Relaxed structures: SnSiGe2

In SnSiGe2, every Si atom was replaced by Hf or Pb. Each began in the structure of SnSiGe2, and the atoms and the lattice relaxed within its symmetry.

SnPbGe2 (R3m), relaxed in PBEsol (VASP):
{"group": "R3m", "cell": {"a": 4.394, "c": 43.143}, "sites": [["Ge", "3a", 0, 0, 0.0623], ["Ge", "3a", 0, 0, 0.3104], ["Ge", "3a", 0, 0, 0.5625], ["Ge", "3a", 0, 0, 0.8145], ["Pb", "3a", 0, 0, 0.7511], ["Pb", "3a", 0, 0, 0.9993], ["Sn", "3a", 0, 0, 0.249], ["Sn", "3a", 0, 0, 0.5009]]}
